Relaxed structures: BaTe2O6

In BaTe2O6, one Ba atom in 4 was replaced by Na, K or La. All runs used one cell of 36 atoms, in which the atoms and the lattice relaxed.

BaTe2O6 (P21/m), relaxed in r2SCAN:
{"group": "P2_1/m", "cell": {"a": 5.597, "b": 7.363, "c": 7.015, "beta": 113.48}, "sites": [["Ba", "2e", 0.2794, 0.75, 0.5595], ["O", "2e", 0.0468, 0.25, 0.0942], ["O", "2e", 0.2731, 0.25, 0.5456], ["O", "4f", 0.1311, 0.045, 0.7896], ["O", "4f", 0.3413, 0.5449, 0.2103], ["Te", "2a", 0, 0, 0], ["Te", "2e", 0.4149, 0.25, 0.8296]]}

BaTe2O6 (started in P21/m), relaxed in PBEsol (doubtful: it relaxed to a cell whose proportions differ from the given one's by over 8%):
{"group": "Cmcm", "cell": {"a": 5.587, "b": 12.779, "c": 7.387}, "sites": [["Ba", "4c", 0, 0.2779, 0.75], ["O", "4c", 0, 0.0489, 0.25], ["O", "4c", 0, 0.2709, 0.25], ["O", "16h", 0.2372, 0.1071, 0.5445], ["Te", "4a", 0, 0, 0], ["Te", "4c", 0, 0.4148, 0.25]]}

K substituting for Ba in BaTe2O6 (P21/m), 1 in 4, spin-polarized, relaxed in r2SCAN:
36
Lattice="-2.7801 -6.5301 0 -5.5871 0.0116 -7.3319 5.5871 -0.0116 -7.3319" pbc="T T T"
O 0.061 -0.618 -12.831
O -4.05 -5.175 -11.337
O -1.396 -5.229 -11.34
Te -0.001 -0.037 -10.998
O -1.345 -1.357 -10.707
O 1.284 -1.389 -10.606
O -2.776 -5.903 -9.162
Ba -5.594 -3.607 -9.237
O -2.797 -2.944 -9.218
Te -2.797 -1.114 -9.169
Te 2.79 -1.126 -9.161
Ba -0.007 -3.618 -9.093
O 2.79 -2.955 -9.112
O -4.303 -1.377 -7.724
O -1.291 -1.375 -7.714
O 1.329 -1.367 -7.622
O 4.242 -1.369 -7.622
Te -5.588 -0.025 -7.331
Te 0.002 -0.021 -7.332
O -6.983 -5.218 -6.99
O -4.169 -5.221 -6.995
O -1.475 -5.187 -7
O 1.537 -5.186 -6.993
Te -0.003 -5.412 -5.499
Te -5.558 -5.239 -5.499
O 0.069 -3.594 -5.499
O -5.633 -3.443 -5.499
Ba 2.742 -2.856 -5.499
K -2.715 -2.82 -5.499
O -0.051 -0.614 -5.499
O -4.169 -5.221 -4.002
O -1.475 -5.187 -3.998
Te 0.002 -0.021 -3.665
O 1.329 -1.367 -3.376
O -1.291 -1.375 -3.284
O -2.776 -5.903 -1.836

La substituting for Ba in BaTe2O6 (P21/m), 1 in 4, relaxed in r2SCAN:
36
Lattice="-2.8099 -6.3327 0 -5.587 -0.0143 -7.4121 5.587 0.0143 -7.4121" pbc="T T T"
O -0.149 -0.556 -12.971
O -4.17 -4.898 -11.462
O -1.474 -4.921 -11.495
Te -2.832 -6.327 -11.119
O 1.366 -1.368 -10.889
O -1.351 -1.372 -10.723
O 2.799 -2.937 -9.363
O -2.813 -5.759 -9.253
Ba -5.59 -3.586 -9.255
Ba -0.003 -3.571 -9.275
Te 2.795 -1.109 -9.345
O -2.788 -2.952 -9.168
Te -2.792 -1.124 -9.186
O 1.344 -1.372 -7.797
O 4.236 -1.358 -7.807
O -4.221 -1.382 -7.641
O -1.356 -1.359 -7.642
Te 2.755 -6.313 -7.411
Te 0.025 -0.027 -7.4
O 1.417 -4.884 -7.068
O -4.071 -4.952 -7.007
O -7.062 -4.936 -7.036
O -1.517 -4.928 -7.048
Te -5.645 -5.248 -5.559
Te 0.019 -5.188 -5.559
O -5.445 -3.403 -5.559
O -0.2 -3.354 -5.559
La -2.838 -3.109 -5.559
Ba 2.796 -2.672 -5.559
O 0.166 -0.614 -5.559
O -4.071 -4.952 -4.112
O -1.517 -4.928 -4.07
Te 0.025 -0.027 -3.718
O -1.356 -1.359 -3.476
O 1.344 -1.372 -3.321
O -2.813 -5.759 -1.866

La substituting for Ba in BaTe2O6 (P21/m), 1 in 4, relaxed in PBEsol (doubtful: it relaxed to a cell whose proportions differ from the given one's by over 8%):
36
Lattice="-2.8116 -6.3048 0 -5.5738 -0.0216 -7.4278 5.5738 0.0216 -7.4278" pbc="T T T"
O -0.201 -0.562 -12.999
O -1.479 -4.886 -11.499
O -4.174 -4.833 -11.484
Te -2.844 -6.292 -11.141
O 1.346 -1.376 -10.91
O -1.366 -1.38 -10.753
Te 2.782 -1.098 -9.381
O -2.864 -5.715 -9.267
Ba -5.561 -3.557 -9.259
Ba 0.013 -3.536 -9.311
O -2.768 -2.959 -9.164
Te -2.792 -1.12 -9.188
O 1.336 -1.403 -7.843
O 4.208 -1.358 -7.816
O -4.228 -1.398 -7.659
O -1.376 -1.37 -7.614
Te 2.729 -6.27 -7.429
Te 0.029 -0.038 -7.413
O -7.053 -4.908 -7.07
O -1.504 -4.897 -7.078
O 1.4 -4.812 -7.086
O -4.056 -4.905 -6.996
Te -5.627 -5.226 -5.571
Te 0.025 -5.168 -5.571
O -5.476 -3.373 -5.571
O -0.258 -3.325 -5.571
La -2.749 -3.14 -5.571
Ba 2.857 -2.652 -5.571
O 0.246 -0.642 -5.571
O -4.056 -4.905 -4.145
O -1.504 -4.897 -4.064
Te 0.029 -0.038 -3.729
O -1.376 -1.37 -3.528
O 1.336 -1.403 -3.299
O -2.768 -2.959 -1.978
O -2.864 -5.715 -1.874
